HfZr2PtSe8 (P1)

This crystal was modelled from HfZr2PtSe8 (P2/m; itself made from HfSe2 by substitution) by rearranging the Zr and Pt atoms into a pattern of space group P1.

Method
r2SCAN+D3(BJ): meta-GGA DFT (VASP), gave the structure
G0W0@PBEsol: many-body GW (VASP), at the r2SCAN+D3(BJ) geometry

Computing times, on virtual CPUs of a shared Intel Xeon server
Method | k-points | One run
r2SCAN+D3(BJ) (VASP) | 3×3×3 | not given
r2SCAN+D3(BJ) (GPAW) | 3×3×3 | 53 min on 8 CPUs
mBEEF (VASP) | 3×3×3 | not given
HSE06+D3(BJ) (VASP) | 2×2×2 | not given
G0W0@PBEsol (VASP) | 2×2×2 | not given
One run is the wall time to compute the 24-atom cell from scratch, at fixed geometry with those k-points, plus any analysis of its bands, orbitals and charges, which differs between methods.

The G0W0@PBEsol gap is rough, as its basis and k-mesh aren't fully converged. Spin-orbit coupling is left out of the properties listed below, though the crystal holds Pt.

Properties
Method | Band gap (eV) | Formation energy (eV/atom) | Volume per atom (Å³) | Harmonic-mean electron mass (m_e)
r2SCAN+D3(BJ) | 0.65 | −1.236 | 24.34 | 0.758
G0W0@PBEsol | 0.91 | n/a | n/a | n/a

In r2SCAN+D3(BJ) the gap is indirect; the valence edge is mainly Se p; the conduction edge is mainly Pt d, Zr d and Se p. Rev-vdW-DF2 in the program VASP disagrees on the band gap, giving 0.29 eV. The tight-binding model GFN1-xTB has no result, as it failed a test of convergence.

Stability
At 0 K, the machine-learned potential PET-OMat-S+D3(BJ) finds no imaginary vibration at the zone centre. In r2SCAN+D3(BJ) another ordering, of space group Pm, lies 18 meV/atom lower.

Structure
Triclinic, P1 (No. 1), with a = 7.159 Å, b = 7.241 Å, c = 13.234 Å, α = 97.9°, β = 97.7°, γ = 118.0°
Se (0.539, 0.283, 0.3386), (0.051, 0.786, 0.3419), (0.063, 0.326, 0.4171), (0.598, 0.841, 0.4286), (0.919, 0.674, 0.5740), (0.400, 0.145, 0.5930), (0.973, 0.228, 0.6542), (0.454, 0.704, 0.6765), (0.774, 0.536, 0.8220), (0.313, 0.055, 0.8335), (0.329, 0.583, 0.9079), (0.838, 0.091, 0.9142), (0.673, 0.421, 0.0819), (0.169, 0.914, 0.0786), (0.701, 0.952, 0.1655), (0.204, 0.458, 0.1680)
Zr (0.627, 0.623, 0.2575), (0.122, 0.118, 0.2524), (0.906, 0.905, 0.7414), (0.470, 0.474, 0.5113)
Pt (0.369, 0.372, 0.7483), (0.005, 0.003, 0.4985)
Hf (0.749, 0.752, 0.9949), (0.254, 0.256, 0.0003)